Relaxed structures: LaPt

The outermost plane of La on both faces of a (110) film of LaPt was replaced by Sc, Sm or Gd. The film has 12 atoms in its cell. They relaxed, at the in-plane lattice that an earlier step gave it.

A (110) film of LaPt, about 13 Å thick, relaxed in PBEsol (our DFT code):
12
Lattice="4.1882 0 0 0 5.923 0 0 0 23.4719" pbc="T T F"
Pt 2.094 0 6.483
La 2.094 2.961 6.757
La 0 0 8.442
Pt 0 2.961 8.666
Pt 2.094 0 10.606
La 2.094 2.961 10.82
La 0 0 12.652
Pt 0 2.961 12.865
Pt 2.094 0 14.806
La 2.094 2.961 15.029
La 0 0 16.715
Pt 0 2.961 16.989

A (110) film of LaPt, about 13 Å thick, relaxed in vdW-DF3-opt2 (Quantum ESPRESSO):
12
Lattice="4.1882 0 0 0 5.923 0 0 0 23.4719" pbc="T T F"
Pt 2.094 0 6.367
La 2.094 2.961 6.649
La 0 0 8.382
Pt 0 2.961 8.604
Pt 2.094 0 10.586
La 2.094 2.961 10.791
La 0 0 12.681
Pt 0 2.961 12.886
Pt 2.094 0 14.868
La 2.094 2.961 15.089
La 0 0 16.823
Pt 0 2.961 17.105

A (110) film of LaPt, about 13 Å thick, relaxed in r2SCAN (our DFT code):
12
Lattice="4.1882 0 0 0 5.923 0 0 0 23.4719" pbc="T T F"
Pt 2.094 0 6.331
La 2.094 2.961 6.621
La 0 0 8.349
Pt 0 2.961 8.569
Pt 2.094 0 10.583
La 2.094 2.961 10.788
La 0 0 12.684
Pt 0 2.961 12.889
Pt 2.094 0 14.903
La 2.094 2.961 15.123
La 0 0 16.85
Pt 0 2.961 17.14

A (110) film of LaPt, about 13 Å thick, relaxed in BLYP (SIESTA):
12
Lattice="4.1882 0 0 0 5.923 0 0 0 23.4719" pbc="T T F"
Pt 2.094 0 6.041
La 2.094 2.961 6.379
La 0 0 8.173
Pt 0 2.961 8.412
Pt 2.094 0 10.536
La 2.094 2.961 10.729
La 0 0 12.743
Pt 0 2.961 12.936
Pt 2.094 0 15.06
La 2.094 2.961 15.299
La 0 0 17.093
Pt 0 2.961 17.431

A (110) film of LaPt, about 13 Å thick, with Sc for the outermost La, relaxed in PBEsol (our DFT code):
12
Lattice="4.1882 0 0 0 5.923 0 0 0 23.5071" pbc="T T F"
Pt 2.094 0 6.589
Sc 2.094 2.961 7.095
La 0 0 8.413
Pt 0 2.961 8.641
Pt 2.094 0 10.651
La 2.094 2.961 10.827
La 0 0 12.681
Pt 0 2.961 12.856
Pt 2.094 0 14.866
La 2.094 2.961 15.094
Sc 0 0 16.412
Pt 0 2.961 16.918

A (110) film of LaPt, about 13 Å thick, with Sc for the outermost La, relaxed in vdW-DF3-opt2 (Quantum ESPRESSO):
12
Lattice="4.1882 0 0 0 5.923 0 0 0 23.5071" pbc="T T F"
Pt 2.094 0 6.479
Sc 2.094 2.961 6.999
La 0 0 8.356
Pt 0 2.961 8.568
Pt 2.094 0 10.635
La 2.094 2.961 10.792
La 0 0 12.715
Pt 0 2.961 12.872
Pt 2.094 0 14.939
La 2.094 2.961 15.151
Sc 0 0 16.508
Pt 0 2.961 17.028

A (110) film of LaPt, about 13 Å thick, with Sc for the outermost La, relaxed in r2SCAN (our DFT code):
12
Lattice="4.1882 0 0 0 5.923 0 0 0 23.5071" pbc="T T F"
Pt 2.094 0 6.432
Sc 2.094 2.961 6.978
La 0 0 8.296
Pt 0 2.961 8.546
Pt 2.094 0 10.626
La 2.094 2.961 10.8
La 0 0 12.708
Pt 0 2.961 12.881
Pt 2.094 0 14.961
La 2.094 2.961 15.211
Sc 0 0 16.529
Pt 0 2.961 17.075

A (110) film of LaPt, about 13 Å thick, with Sc for the outermost La, relaxed in BLYP (SIESTA):
12
Lattice="4.1882 0 0 0 5.923 0 0 0 23.5071" pbc="T T F"
Pt 2.094 0 6.171
Sc 2.094 2.961 6.737
La 0 0 8.134
Pt 0 2.961 8.336
Pt 2.094 0 10.608
La 2.094 2.961 10.723
La 0 0 12.784
Pt 0 2.961 12.899
Pt 2.094 0 15.171
La 2.094 2.961 15.373
Sc 0 0 16.77
Pt 0 2.961 17.336

A (110) film of LaPt, about 13 Å thick, with Sm for the outermost La, spin-polarized, relaxed in PBEsol (our DFT code):
12
Lattice="4.1882 0 0 0 5.923 0 0 0 23.5071" pbc="T T F"
Pt 2.094 0 6.568
Sm 2.094 2.961 6.751
La 0 0 8.473
Pt 0 2.961 8.702
Pt 2.094 0 10.655
La 2.094 2.961 10.788
La 0 0 12.719
Pt 0 2.961 12.852
Pt 2.094 0 14.805
La 2.094 2.961 15.034
Sm 0 0 16.756
Pt 0 2.961 16.939

A (110) film of LaPt, about 13 Å thick, with Sm for the outermost La, spin-polarized, relaxed in r2SCAN (our DFT code):
12
Lattice="4.1882 0 0 0 5.923 0 0 0 23.5071" pbc="T T F"
Pt 2.094 0 6.388
Sm 2.094 2.961 6.635
La 0 0 8.361
Pt 0 2.961 8.627
Pt 2.094 0 10.614
La 2.094 2.961 10.771
La 0 0 12.736
Pt 0 2.961 12.893
Pt 2.094 0 14.88
La 2.094 2.961 15.147
Sm 0 0 16.872
Pt 0 2.961 17.12

A (110) film of LaPt, about 13 Å thick, with Gd for the outermost La, spin-polarized, relaxed in PBEsol (our DFT code):
12
Lattice="4.1882 0 0 0 5.923 0 0 0 23.5071" pbc="T T F"
Pt 2.094 0 6.53
Gd 2.094 2.961 6.887
La 0 0 8.427
Pt 0 2.961 8.687
Pt 2.094 0 10.628
La 2.094 2.961 10.834
La 0 0 12.673
Pt 0 2.961 12.879
Pt 2.094 0 14.82
La 2.094 2.961 15.08
Gd 0 0 16.62
Pt 0 2.961 16.977

A (110) film of LaPt, about 13 Å thick, with Gd for the outermost La, spin-polarized, relaxed in r2SCAN (our DFT code):
12
Lattice="4.1882 0 0 0 5.923 0 0 0 23.5071" pbc="T T F"
Pt 2.094 0 6.375
Gd 2.094 2.961 6.765
La 0 0 8.323
Pt 0 2.961 8.587
Pt 2.094 0 10.604
La 2.094 2.961 10.8
La 0 0 12.707
Pt 0 2.961 12.903
Pt 2.094 0 14.92
La 2.094 2.961 15.184
Gd 0 0 16.742
Pt 0 2.961 17.132
